Relaxed structures: Sn5Ge2Si3

In Sn5Ge2Si3, every Sn atom was replaced by C or Pb. Each began in the structure of Sn5Ge2Si3, and the atoms and the lattice relaxed within its symmetry.

Sn5Ge2Si3 (R3m), relaxed in r2SCAN (our DFT code):
{"group": "R3m", "cell": {"a": 4.268, "c": 53.122}, "sites": [["Ge", "3a", 0, 0, 0.302], ["Ge", "3a", 0, 0, 0.6493], ["Si", "3a", 0, 0, 0.0491], ["Si", "3a", 0, 0, 0.5023], ["Si", "3a", 0, 0, 0.8478], ["Sn", "3a", 0, 0, 0.0978], ["Sn", "3a", 0, 0, 0.2522], ["Sn", "3a", 0, 0, 0.4534], ["Sn", "3a", 0, 0, 0.6995], ["Sn", "3a", 0, 0, 0.8966]]}

Sn5Ge2Si3 (R3m), relaxed in LDA (VASP):
{"group": "R3m", "cell": {"a": 4.224, "c": 52.919}, "sites": [["Ge", "3a", 0, 0, 0.3021], ["Ge", "3a", 0, 0, 0.6492], ["Si", "3a", 0, 0, 0.0491], ["Si", "3a", 0, 0, 0.5026], ["Si", "3a", 0, 0, 0.8474], ["Sn", "3a", 0, 0, 0.0977], ["Sn", "3a", 0, 0, 0.2524], ["Sn", "3a", 0, 0, 0.4538], ["Sn", "3a", 0, 0, 0.6992], ["Sn", "3a", 0, 0, 0.8963]]}

C5Ge2Si3 (R3m), unstable to distortion according to a learned potential, relaxed in r2SCAN (our DFT code):
{"group": "R3m", "cell": {"a": 2.727, "c": 52.148}, "sites": [["C", "3a", 0, 0, 0.0983], ["C", "3a", 0, 0, 0.2404], ["C", "3a", 0, 0, 0.4409], ["C", "3a", 0, 0, 0.714], ["C", "3a", 0, 0, 0.8987], ["Ge", "3a", 0, 0, 0.2811], ["Ge", "3a", 0, 0, 0.676], ["Si", "3a", 0, 0, 0.0614], ["Si", "3a", 0, 0, 0.4788], ["Si", "3a", 0, 0, 0.8605]]}

C5Ge2Si3 (R3m), unstable to distortion according to a learned potential, relaxed in PBEsol (our DFT code):
{"group": "R3m", "cell": {"a": 2.708, "c": 51.691}, "sites": [["C", "3a", 0, 0, 0.0985], ["C", "3a", 0, 0, 0.2408], ["C", "3a", 0, 0, 0.4408], ["C", "3a", 0, 0, 0.7127], ["C", "3a", 0, 0, 0.8995], ["Ge", "3a", 0, 0, 0.2822], ["Ge", "3a", 0, 0, 0.6743], ["Si", "3a", 0, 0, 0.0612], ["Si", "3a", 0, 0, 0.4793], ["Si", "3a", 0, 0, 0.8607]]}

C5Ge2Si3 (R3m), unstable to distortion according to a learned potential, relaxed in LDA (SIESTA):
{"group": "R3m", "cell": {"a": 2.71, "c": 51.657}, "sites": [["C", "3a", 0, 0, 0.0985], ["C", "3a", 0, 0, 0.2407], ["C", "3a", 0, 0, 0.4408], ["C", "3a", 0, 0, 0.7131], ["C", "3a", 0, 0, 0.8993], ["Ge", "3a", 0, 0, 0.2819], ["Ge", "3a", 0, 0, 0.6746], ["Si", "3a", 0, 0, 0.0613], ["Si", "3a", 0, 0, 0.4792], ["Si", "3a", 0, 0, 0.8606]]}

Pb5Ge2Si3 (R3m), unstable to distortion according to a learned potential, relaxed in PBEsol (our DFT code):
{"group": "R3m", "cell": {"a": 3.712, "c": 69.543}, "sites": [["Ge", "3a", 0, 0, 0.3028], ["Ge", "3a", 0, 0, 0.6516], ["Pb", "3a", 0, 0, 0.0899], ["Pb", "3a", 0, 0, 0.2617], ["Pb", "3a", 0, 0, 0.4636], ["Pb", "3a", 0, 0, 0.6917], ["Pb", "3a", 0, 0, 0.8879], ["Si", "3a", 0, 0, 0.0495], ["Si", "3a", 0, 0, 0.5034], ["Si", "3a", 0, 0, 0.8481]]}

Pb5Ge2Si3 (R3m), unstable to distortion according to a learned potential, relaxed in LDA (VASP):
{"group": "R3m", "cell": {"a": 3.685, "c": 69.313}, "sites": [["Ge", "3a", 0, 0, 0.3023], ["Ge", "3a", 0, 0, 0.6513], ["Pb", "3a", 0, 0, 0.0907], ["Pb", "3a", 0, 0, 0.2612], ["Pb", "3a", 0, 0, 0.4634], ["Pb", "3a", 0, 0, 0.6914], ["Pb", "3a", 0, 0, 0.8882], ["Si", "3a", 0, 0, 0.05], ["Si", "3a", 0, 0, 0.5034], ["Si", "3a", 0, 0, 0.8481]]}

Pb5Ge2Si3 (R3m), held on the lattice of Sn5Ge2Si3, relaxed in r2SCAN (our DFT code):
{"group": "R3m", "cell": {"a": 4.268, "c": 53.123}, "sites": [["Ge", "3a", 0, 0, 0.3043], ["Ge", "3a", 0, 0, 0.648], ["Pb", "3a", 0, 0, 0.0962], ["Pb", "3a", 0, 0, 0.2545], ["Pb", "3a", 0, 0, 0.4559], ["Pb", "3a", 0, 0, 0.6983], ["Pb", "3a", 0, 0, 0.8945], ["Si", "3a", 0, 0, 0.0478], ["Si", "3a", 0, 0, 0.505], ["Si", "3a", 0, 0, 0.8455]]}

Pb5Ge2Si3 (R3m), held on the lattice of Sn5Ge2Si3, relaxed in PBEsol (our DFT code):
{"group": "R3m", "cell": {"a": 4.24, "c": 53.168}, "sites": [["Ge", "3a", 0, 0, 0.3521], ["Ge", "3a", 0, 0, 0.6958], ["Pb", "3a", 0, 0, 0.1065], ["Pb", "3a", 0, 0, 0.3018], ["Pb", "3a", 0, 0, 0.543], ["Pb", "3a", 0, 0, 0.7456], ["Pb", "3a", 0, 0, 0.9037], ["Si", "3a", 0, 0, 0.1557], ["Si", "3a", 0, 0, 0.4938], ["Si", "3a", 0, 0, 0.952]]}

Pb5Ge2Si3 (R3m), held on the lattice of Sn5Ge2Si3, relaxed in LDA (SIESTA):
{"group": "R3m", "cell": {"a": 4.233, "c": 52.854}, "sites": [["Ge", "3a", 0, 0, 0.3042], ["Ge", "3a", 0, 0, 0.648], ["Pb", "3a", 0, 0, 0.0964], ["Pb", "3a", 0, 0, 0.2542], ["Pb", "3a", 0, 0, 0.4569], ["Pb", "3a", 0, 0, 0.6983], ["Pb", "3a", 0, 0, 0.8935], ["Si", "3a", 0, 0, 0.048], ["Si", "3a", 0, 0, 0.5063], ["Si", "3a", 0, 0, 0.8442]]}
